Relaxed structures: InGaAlAs3

Films of InGaAlAs3 with (010) faces were cut to different thicknesses. Each has the bulk's composition, and bare surfaces. Indices refer to the conventional cell of the ordered crystal (Cm). The in-plane lattice was held at the bulk's, and all atoms relaxed.

The (010) surface of InGaAlAs3 (Cm), 4.2 Å film, relaxed in PBE (VASP):
12
Lattice="12.4762 0 0 -0.0026 5.8878 0 0 0 15.0808" pbc="T T F"
As 4.286 4.268 6.225
As 12.337 4.264 6.249
As 8.326 4.044 6.276
In 2.081 3.188 7.228
Ga 6.233 3.156 7.252
Al 10.395 3.16 7.281
Al 4.158 0.217 7.8
Ga 12.472 0.212 7.828
In 8.32 0.244 7.853
As 2.089 1.1 8.805
As 6.1 1.32 8.832
As 10.525 1.324 8.856

The (010) surface of InGaAlAs3 (Cm), 6.2 Å film, relaxed in PBE (VASP):
18
Lattice="12.4762 0 0 -0.0026 5.8878 0 0 0 17.1616" pbc="T T F"
As 8.323 4.294 6.189
As 4.294 4.515 6.309
As 12.327 4.517 6.293
In 2.07 3.158 6.833
Ga 6.263 3.166 6.913
Al 10.372 3.171 6.927
As 2.083 1.113 8.581
As 6.151 1.316 8.581
As 10.485 1.334 8.581
Al 4.183 5.614 8.581
In 8.321 5.612 8.581
Ga 12.449 5.605 8.581
Ga 6.263 3.166 10.248
Al 10.372 3.171 10.234
In 2.07 3.158 10.328
As 4.294 4.515 10.853
As 12.327 4.517 10.869
As 8.323 4.294 10.973

The (010) surface of InGaAlAs3 (Cm), 8.3 Å film, relaxed in PBE (VASP):
24
Lattice="12.4762 0 0 -0.0026 5.8878 0 0 0 19.2424" pbc="T T F"
As 8.325 4.277 6.188
As 4.307 4.513 6.266
As 12.315 4.521 6.271
In 2.071 3.242 6.936
Ga 6.261 3.219 7.022
Al 10.375 3.233 7.052
Al 4.185 5.723 8.436
In 8.317 5.724 8.454
Ga 12.444 5.732 8.451
As 2.088 1.179 8.582
As 6.138 1.388 8.664
As 10.488 1.407 8.685
As 12.375 4.332 10.578
As 4.249 4.351 10.558
As 8.325 4.123 10.661
In 2.08 2.78 10.788
Ga 6.207 2.788 10.791
Al 10.425 2.779 10.807
Ga 0.024 0.275 12.221
Al 4.138 0.289 12.19
In 8.31 0.298 12.307
As 6.078 1.578 12.971
As 10.546 1.569 12.976
As 2.088 1.333 13.054
